Relaxed structures: ZnSiAs2

The amount of Te in ZnSiAs2 was varied, by putting it in place of one As atom in cells of 40, 16 and 8 atoms. In each cell the atoms and the lattice relaxed.

ZnSiAs2 (I-42d), relaxed in rev-vdW-DF2 (VASP):
{"group": "I-42d", "cell": {"a": 5.646, "c": 11.015}, "sites": [["As", "8d", 0.2386, 0.75, 0.625], ["Si", "4b", 0, 0, 0.5], ["Zn", "4a", 0, 0, 0]]}

Te substituting for As in ZnSiAs2 (I-42d), 5% Te, relaxed in r2SCAN (our DFT code):
40
Lattice="8.4212 -2.8202 5.4782 -8.4681 2.8125 5.5462 -2.7872 -8.4326 -5.4944" pbc="T T T"
Si 0.163 -8.524 -2.891
Zn -2.907 -5.476 -2.881
As 1.418 -9.805 -1.361
Te -1.397 -7.102 -1.369
As -4.216 -4.122 -1.355
Si 2.811 -8.436 -0.017
Zn -5.603 -5.635 -0.017
Si -2.809 -2.795 0.021
Zn -11.243 -5.615 0.052
Zn 0.117 -5.477 0.148
As 4.134 -9.86 1.344
As -7.051 -4.211 1.35
As 1.487 -1.434 1.341
As 1.485 -7.052 1.399
As -1.508 -4.193 1.425
As -4.16 -1.396 1.388
As -4.216 -7.021 1.459
Zn -0.018 -8.436 2.767
Si -2.829 -5.627 2.792
Si 2.803 -5.614 2.751
Zn -5.615 -2.815 2.769
Zn 0.003 -2.792 2.775
Si -2.835 0.008 2.765
As -1.424 -6.972 4.144
As 1.388 -4.293 4.124
As 7.035 -4.312 4.123
As -1.459 -1.359 4.136
As -4.241 1.332 4.137
As -4.245 -4.3 4.154
As -7.024 -1.349 4.15
Si -0.013 -5.632 5.495
Zn -2.856 -2.82 5.523
Zn 2.762 -2.815 5.509
Si -5.627 -0.013 5.524
Si -0.174 -0.09 5.653
As -1.337 -4.209 6.864
As -4.315 -1.42 6.914
As 1.288 -1.435 6.919
Si -0.037 -2.835 8.292
Zn -2.861 -0.036 8.319

Te substituting for As in ZnSiAs2 (I-42d), 5% Te, relaxed in PBEsol (our DFT code):
40
Lattice="8.3929 -2.8034 5.4645 -8.4424 2.8019 5.5397 -2.7806 -8.4056 -5.4883" pbc="T T T"
Si 0.154 -8.497 -2.888
Zn -2.897 -5.459 -2.874
As 1.413 -9.783 -1.361
Te -1.395 -7.068 -1.368
As -4.205 -4.122 -1.35
Si 2.801 -8.402 -0.022
Zn -5.592 -5.615 -0.017
Si -2.804 -2.783 0.02
Zn 0.112 -5.458 0.14
As 4.132 -9.823 1.336
As 1.464 -1.43 1.337
As 1.466 -7.027 1.393
As -7.02 -4.196 1.352
As -1.495 -4.178 1.42
As -4.162 -1.391 1.387
As -4.216 -6.994 1.45
Si 2.791 -5.592 2.74
Zn -0.022 -8.401 2.757
Si -2.823 -5.607 2.783
Zn -5.599 -2.804 2.765
Zn 0 -2.783 2.768
Si -2.83 0.011 2.759
As -1.423 -6.957 4.134
As -4.233 -4.272 4.147
As 1.381 -4.266 4.114
As 7.011 -4.277 4.111
As -7.002 -1.355 4.141
As -1.455 -1.365 4.124
As -4.23 1.34 4.133
Zn -2.82 -8.4 5.514
Si -0.018 -5.609 5.483
Zn -2.848 -2.806 5.512
Zn 2.75 -2.801 5.494
Si -5.612 -0.012 5.516
Si -0.172 -0.088 5.638
As -1.345 -4.187 6.85
As -4.291 -1.415 6.902
As 1.302 -1.425 6.904
Si -0.039 -2.815 8.274
Zn -2.854 -0.031 8.301

Te substituting for As in ZnSiAs2 (I-42d), 12.5% Te, relaxed in r2SCAN (our DFT code):
16
Lattice="-2.7285 2.7653 -5.5567 3.0202 -2.7528 -5.6988 -5.7539 -5.5227 0.1554" pbc="T T T"
Zn 0.216 -2.678 -8.37
As -1.288 -1.334 -6.983
Te -4.144 -4.356 -6.909
Zn -2.766 -8.199 -5.563
Zn -2.614 -2.702 -5.515
Si -5.551 0.008 -5.513
Si -0.087 -0.015 -5.434
As -1.222 -4.207 -4.192
As -4.133 -1.357 -4.19
As 1.387 -1.418 -4.231
As -7.1 -4.085 -3.949
Zn -2.876 -5.446 -2.829
Si 0.043 -2.766 -2.791
Si -5.484 -2.75 -2.833
As -1.398 -1.453 -1.374
As -4.246 -4.102 -1.312

Te substituting for As in ZnSiAs2 (I-42d), 12.5% Te, relaxed in PBEsol (our DFT code):
16
Lattice="-2.7512 2.7867 -5.538 2.9457 -2.7646 -5.626 -5.7143 -5.569 0.1101" pbc="T T T"
Zn 0.16 -2.726 -8.315
As -1.327 -1.351 -6.961
Te -4.174 -4.316 -6.889
Zn -2.8 -8.283 -5.539
Zn -2.641 -2.687 -5.467
Si -5.57 0.01 -5.5
Si -0.104 -0.051 -5.418
As -1.271 -4.204 -4.163
As -4.165 -1.355 -4.153
As 1.385 -1.422 -4.19
As -7.096 -4.137 -4.003
Zn -2.897 -5.458 -2.837
Si -5.488 -2.826 -2.846
Si 0.027 -2.778 -2.773
As -1.399 -1.461 -1.369
As -4.241 -4.14 -1.306

Te substituting for As in ZnSiAs2 (I-42d), 25% Te, relaxed in r2SCAN (our DFT code):
8
Lattice="5.9422 0 -0.3322 0 5.3559 0 2.6419 2.678 5.6226" pbc="T T T"
Zn 0.072 0.138 0.008
Si 2.79 2.695 -0.01
As 4.359 1.31 1.126
As 1.419 3.988 1.436
Zn 5.705 2.816 2.554
Si 2.987 5.373 2.572
Te 7.181 6.444 3.926
As 4.21 4.015 4.092

Te substituting for As in ZnSiAs2 (I-42d), 25% Te, relaxed in PBEsol (our DFT code):
8
Lattice="5.9223 0 -0.3463 0 5.2976 0 2.6188 2.6488 5.6062" pbc="T T T"
Zn 0.066 0.14 -0.002
Si 2.778 2.674 -0.014
As 4.359 1.298 1.108
As 1.392 3.947 1.435
Zn 5.685 2.789 2.546
Si 2.973 5.323 2.557
Te 7.146 6.362 3.902
As 4.185 3.955 4.075

Te substituting for As in ZnSiAs2 (I-42d), 25% Te, relaxed in rev-vdW-DF2 (VASP):
8
Lattice="5.9909 0 -0.3569 0 5.3572 0 2.6424 2.6786 5.6628" pbc="T T T"
Zn 0.063 0.142 -0.001
Si 2.807 2.706 -0.021
As 4.401 1.314 1.116
As 1.414 3.993 1.448
Zn 5.751 2.821 2.565
Si 3.007 5.385 2.585
Te 7.224 6.427 3.935
As 4.228 3.998 4.113
